Relaxed structures: In2AlGaAs4

Hydrostatic pressure was applied to In2AlGaAs4. The atoms and the lattice relaxed at each pressure.

In2AlGaAs4 (P3m1), at 1.5 GPa, relaxed in PBEsol (GPAW):
{"group": "P3m1", "cell": {"a": 4.114, "c": 13.572}, "sites": [["Al", "1b", "1/3", "2/3", 0.4997], ["As", "1b", "1/3", "2/3", 0.3198], ["As", "1b", "1/3", "2/3", 0.8184], ["As", "1c", "2/3", "1/3", 0.0551], ["As", "1c", "2/3", "1/3", 0.5542], ["Ga", "1b", "1/3", "2/3", 0.9988], ["In", "1c", "2/3", "1/3", 0.2475], ["In", "1c", "2/3", "1/3", 0.7467]]}

In2AlGaAs4 (P3m1), at 3 GPa, relaxed in PBEsol (GPAW):
{"group": "P3m1", "cell": {"a": 4.085, "c": 13.488}, "sites": [["Al", "1b", "1/3", "2/3", 0.4998], ["As", "1b", "1/3", "2/3", 0.32], ["As", "1b", "1/3", "2/3", 0.8186], ["As", "1c", "2/3", "1/3", 0.055], ["As", "1c", "2/3", "1/3", 0.5541], ["Ga", "1b", "1/3", "2/3", 0.9989], ["In", "1c", "2/3", "1/3", 0.2473], ["In", "1c", "2/3", "1/3", 0.7464]]}

In2AlGaAs4 (P3m1), at 6 GPa, relaxed in PBEsol (GPAW):
{"group": "P3m1", "cell": {"a": 4.033, "c": 13.342}, "sites": [["Al", "1b", "1/3", "2/3", 0.5001], ["As", "1b", "1/3", "2/3", 0.3204], ["As", "1b", "1/3", "2/3", 0.8189], ["As", "1c", "2/3", "1/3", 0.0549], ["As", "1c", "2/3", "1/3", 0.5539], ["Ga", "1b", "1/3", "2/3", 0.9991], ["In", "1c", "2/3", "1/3", 0.2468], ["In", "1c", "2/3", "1/3", 0.7459]]}
